Relaxed structures: BaIr2Sn2

Films of BaIr2Sn2 with (100) faces were cut to different thicknesses. Each has the bulk's composition, and bare surfaces. Indices refer to the conventional cell of the ordered crystal (I4/mmm). The in-plane lattice was held at the bulk's, and all atoms relaxed.

BaIr2Sn2 (I4/mmm), relaxed in PBEsol (VASP):
{"group": "I4/mmm", "cell": {"a": 4.434, "c": 11.83}, "sites": [["Ba", "2a", 0, 0, 0], ["Ir", "4d", 0, 0.5, 0.25], ["Sn", "4e", 0, 0, 0.3669]]}

The (100) surface of BaIr2Sn2 (I4/mmm), 4.4 Å film, relaxed in PBEsol (VASP):
10
Lattice="11.8297 0 0 0 4.4338 0 0 0 15.2169" pbc="T T F"
Sn 1.618 2.217 5.979
Sn 10.212 2.217 5.979
Ba 5.915 2.217 6.724
Ir 2.743 0 7.031
Ir 9.086 0 7.031
Ir 3.171 2.217 8.186
Ir 8.658 2.217 8.186
Ba 0 0 8.493
Sn 4.297 0 9.238
Sn 7.533 0 9.238

The (100) surface of BaIr2Sn2 (I4/mmm), 6.7 Å film, relaxed in PBEsol (VASP):
15
Lattice="11.8297 0 0 0 4.4338 0 0 0 17.4338" pbc="T T F"
Sn 1.679 2.217 6.272
Sn 10.151 2.217 6.272
Ba 5.915 2.217 6.393
Ir 2.72 0 6.961
Ir 9.11 0 6.961
Ba 0 0 8.717
Sn 4.535 0 8.717
Sn 7.294 0 8.717
Ir 3.096 2.217 8.717
Ir 8.734 2.217 8.717
Ir 2.72 0 10.473
Ir 9.11 0 10.473
Ba 5.915 2.217 11.041
Sn 1.679 2.217 11.161
Sn 10.151 2.217 11.161

The (100) surface of BaIr2Sn2 (I4/mmm), 8.9 Å film, relaxed in PBEsol (VASP):
20
Lattice="11.8297 0 0 0 4.4338 0 0 0 19.6507" pbc="T T F"
Sn 2.187 2.217 5.905
Sn 9.642 2.217 5.905
Ba 5.915 2.217 6.456
Ir 3.095 0 6.894
Ir 8.734 0 6.894
Ba 0 0 7.983
Ir 3.076 2.217 8.469
Ir 8.754 2.217 8.469
Sn 4.424 0 9.132
Sn 7.406 0 9.132
Sn 1.491 2.217 10.519
Sn 10.339 2.217 10.519
Ir 2.839 0 11.182
Ir 8.991 0 11.182
Ba 5.915 2.217 11.668
Ir 2.82 2.217 12.756
Ir 9.01 2.217 12.756
Ba 0 0 13.195
Sn 3.727 0 13.746
Sn 8.102 0 13.746
